Relaxed structures: Cs4MnAs2Cl12

A uniaxial stress strained Cs4MnAs2Cl12 along [1-100]. Positive strain is tensile. Indices refer to the conventional cell of the ordered crystal (R-3m). The atoms and the rest of the lattice relaxed, so that the only stress is the imposed one.

Cs4MnAs2Cl12 (R-3m), -1.5% uniaxial strain along [1-100], spin-polarized, relaxed in PBEsol (Quantum ESPRESSO):
{"group": "C2/m", "cell": {"a": 12.418, "b": 7.311, "c": 12.562, "beta": 109.18}, "sites": [["As", "4i", 0.248, 0.5, 0.2404], ["Cl", "4i", 0.1211, 0.5, 0.3793], ["Cl", "4i", 0.1311, 0, 0.8681], ["Cl", "8j", 0.1208, 0.2597, 0.6212], ["Cl", "8j", 0.1332, 0.2693, 0.132], ["Cs", "4i", 0.1235, 0.5, 0.8685], ["Cs", "4i", 0.1271, 0, 0.3815], ["Mn", "2d", 0, 0.5, 0.5]]}

Cs4MnAs2Cl12 (R-3m), -0.75% uniaxial strain along [1-100], spin-polarized, relaxed in PBEsol (Quantum ESPRESSO):
{"group": "C2/m", "cell": {"a": 12.512, "b": 7.293, "c": 12.556, "beta": 109.39}, "sites": [["As", "4i", 0.2474, 0.5, 0.2405], ["Cl", "4i", 0.1205, 0.5, 0.3791], ["Cl", "4i", 0.133, 0, 0.8681], ["Cl", "8j", 0.1207, 0.2596, 0.6211], ["Cl", "8j", 0.1332, 0.2687, 0.1319], ["Cs", "4i", 0.1232, 0.5, 0.8684], ["Cs", "4i", 0.1271, 0, 0.3815], ["Mn", "2d", 0, 0.5, 0.5]]}

Cs4MnAs2Cl12 (R-3m), +0.75% uniaxial strain along [1-100], spin-polarized, relaxed in PBEsol (Quantum ESPRESSO):
{"group": "C2/m", "cell": {"a": 12.701, "b": 7.265, "c": 12.543, "beta": 109.74}, "sites": [["As", "4i", 0.2465, 0.5, 0.2409], ["Cl", "4i", 0.1196, 0.5, 0.3788], ["Cl", "4i", 0.1365, 0, 0.8681], ["Cl", "8j", 0.1203, 0.2593, 0.621], ["Cl", "8j", 0.1336, 0.2676, 0.132], ["Cs", "4i", 0.1222, 0.5, 0.868], ["Cs", "4i", 0.1273, 0, 0.3816], ["Mn", "2d", 0, 0.5, 0.5]]}

Cs4MnAs2Cl12 (R-3m), +1.5% uniaxial strain along [1-100], spin-polarized, relaxed in PBEsol (Quantum ESPRESSO):
{"group": "C2/m", "cell": {"a": 12.796, "b": 7.253, "c": 12.537, "beta": 109.91}, "sites": [["As", "4i", 0.2461, 0.5, 0.241], ["Cl", "4i", 0.1192, 0.5, 0.3787], ["Cl", "4i", 0.1382, 0, 0.8681], ["Cl", "8j", 0.1201, 0.2592, 0.621], ["Cl", "8j", 0.1338, 0.2672, 0.1321], ["Cs", "4i", 0.1217, 0.5, 0.8678], ["Cs", "4i", 0.1274, 0, 0.3817], ["Mn", "2d", 0, 0.5, 0.5]]}

Cs4MnAs2Cl12 (R-3m), +1.5% uniaxial strain along [1-100], other dimensions held, spin-polarized, relaxed in PBEsol (Quantum ESPRESSO):
{"group": "C2/m", "cell": {"a": 12.796, "b": 7.279, "c": 12.574, "beta": 109.83}, "sites": [["As", "4i", 0.2465, 0.5, 0.2416], ["Cl", "4i", 0.1192, 0.5, 0.3789], ["Cl", "4i", 0.1378, 0, 0.8673], ["Cl", "8j", 0.12, 0.2596, 0.6209], ["Cl", "8j", 0.1343, 0.2682, 0.1329], ["Cs", "4i", 0.1217, 0.5, 0.8673], ["Cs", "4i", 0.1276, 0, 0.3824], ["Mn", "2d", 0, 0.5, 0.5]]}
